Relaxed structures: ScInN2

One point defect at a time was put into ScInN2: Sc vacancy; In-on-Sc antisite; N-on-In antisite. The perfect cell has 32 atoms. Its lattice was held, and the atoms relaxed.

A neutral Sc vacancy in ScInN2 (P4/mmm), 32-atom cell, spin-polarized, relaxed in PBEsol (VASP):
{"group": "I4/mmm", "cell": {"a": 9.107, "c": 9.214}, "sites": [["In", "16n", 0, 0.2464, 0.246], ["N", "4d", 0, 0.5, 0.25], ["N", "4e", 0, 0, 0.2665], ["N", "8f", 0.25, 0.25, 0.25], ["N", "8i", 0, 0.2655, 0], ["N", "8j", 0, 0.2502, 0.5], ["Sc", "2b", 0, 0, 0.5], ["Sc", "4c", 0, 0.5, 0], ["Sc", "8h", 0.2445, 0.2445, 0]]}

A neutral In-on-Sc antisite in ScInN2 (P4/mmm), 32-atom cell, relaxed in PBEsol (VASP):
{"group": "I4/mmm", "cell": {"a": 9.107, "c": 9.214}, "sites": [["In", "2a", 0, 0, 0], ["In", "16n", 0, 0.2511, 0.2511], ["N", "4d", 0, 0.5, 0.25], ["N", "4e", 0, 0, 0.2505], ["N", "8f", 0.25, 0.25, 0.25], ["N", "8i", 0, 0.2572, 0], ["N", "8j", 0, 0.2483, 0.5], ["Sc", "2b", 0, 0, 0.5], ["Sc", "4c", 0, 0.5, 0], ["Sc", "8h", 0.2498, 0.2498, 0.5]]}

A neutral N-on-In antisite in ScInN2 (P4/mmm), 32-atom cell, relaxed in PBEsol (VASP):
32
Lattice="4.6069 6.4394 0 4.6069 0 6.4394 4.6069 0 -6.4394" pbc="T T T"
Sc 6.808 1.555 -4.885
Sc 6.944 4.831 -4.836
In 9.211 6.436 -3.348
N 2.299 0.004 -3.186
N 6.909 0.005 -3.191
N 6.858 3.295 -3.145
Sc 6.944 1.604 -1.609
N 4.606 1.678 -1.619
Sc 7.092 4.849 -1.591
N 9.211 4.837 -1.602
Sc 11.327 4.846 -1.594
N 2.39 0.021 0.02
In 4.6 0.007 0.006
N 6.822 0.019 0.018
In 9.211 3.092 -0.004
N 11.516 3.249 0.004
N 6.906 3.254 0.004
In 4.605 3.115 0.088
N 4.613 1.617 1.617
Sc 7.003 1.563 1.563
N 9.209 1.648 1.647
Sc 6.869 4.838 1.597
N 4.6 4.724 1.655
N 9.213 4.821 1.678
In 4.605 0.088 3.115
In 4.602 3.207 3.206
In 9.209 3.17 3.169
N 6.952 3.292 3.292
N 4.6 1.655 4.724
Sc 6.869 1.597 4.837
N 9.198 5.171 5.171
N 9.141 5.998 5.998
